Computed properties of Ti2Br5F (Amm2)

This crystal was modelled from Zr2Br5Cl (Amm2) by replacing Zr by Ti, then replacing Cl by F.

VASP relaxed the cell in HSE06+D3, with PBE PAW potentials (F, Ti_sv, Br), a 520 eV cutoff, Gaussian smearing of 0.1 eV, 25% exact exchange screened at 0.2 1/Å, and energies, forces and stresses corrected to twice the k-points along each axis by r2SCAN's change. That geometry also served for r2SCAN (our DFT code). A copy was also relaxed with r2SCAN+D3(BJ) (our DFT code) and rVV10 (our DFT code).

Computing times, on virtual CPUs of a shared AMD EPYC server
Method | k-points | One run
HSE06+D3 (VASP) | 3×3×3 | not given
rVV10 (our DFT code) | 7×7×7 | 61 s on 1 CPU
r2SCAN+D3(BJ) (our DFT code) | 7×7×7 | 95 s on 1 CPU
r2SCAN (our DFT code) | 7×7×7 | 53 s on 1 CPU
PBEsol+DMFT (w2dynamics) | 6×6×6 | not given
One run is the wall time to compute the 8-atom cell from scratch, at fixed geometry with those k-points, plus any analysis of its bands, orbitals and charges, which differs between methods. Semilocal runs correct the energies, forces and stresses of HSE06+D3 (VASP) for a coarse k-mesh, and a single run's time leaves them out. DMFT's k-points and times are for primitive cells, which can have fewer atoms, and one run covers its bands and all the iterations of its loop.

The formation energy's elemental references include the Br2 molecule. HSE06+D3 (VASP): In tests on layered crystals, this functional mostly had a layer's own lattice within 1%, but put the layers 2 to 3% too far apart. The HSE06+D3 k-mesh is coarse, which can put its gap about 0.05 eV off. The density of states is a broadened average over interpolated bands, and can be 20% or more from the value at the Fermi level itself. A review of the runs doubts the volume per atom and density of states from LDA (CP2K), as this method may have relaxed the cell to another structure than the given one.

Orthorhombic, Amm2 (No. 38), with a = 5.727 Å, b = 12.033 Å, c = 6.670 Å
F 2b (1/2, 0, 0.790)
Br 2a (0, 0, 0.303), 4d (0, 0.3526, 0.314), 4e (1/2, 0.1501, 0.150)
Ti 4c (0.236, 0, 0.991)

Property | Method and value
Band gap (eV) | HSE06+D3 gives 1.62, r2SCAN+D3(BJ) gives 0.42, r2SCAN gives 0.51, rVV10 gives 0.00
Formation energy (eV/atom) | r2SCAN+D3(BJ) gives −1.909, rVV10 gives −1.789
Volume per atom (Å³) | HSE06+D3 gives 28.73, r2SCAN+D3(BJ) gives 27.20, rVV10 gives 27.05
Bulk modulus (GPa) | rVV10 gives 16
Density of states at E_F (states/eV per atom) | rVV10 gives 0.70
Shear modulus (GPa) | rVV10 gives 9
Highest phonon at Γ (cm⁻¹) | rVV10 gives 456

In HSE06+D3 the gap is nearly direct. Local-orbital LDA in the program CP2K disagrees on the density of states at E_F, giving 0.34 states/eV per atom. Dynamical mean-field theory (PBEsol+DMFT in w2dynamics; U = 4.6 eV and J = 0.57 eV on Ti d; a static U of 3 eV on Br p and 12 eV on F p) describes the paramagnet at 600 K. Such results depend on U and J, and some true Mott insulators stay metals. The paramagnet is a Fermi liquid. It has a mass enhancement of 1.6 and no large unscreened d moment.

At 0 K, rVV10 finds no imaginary vibration at the zone centre.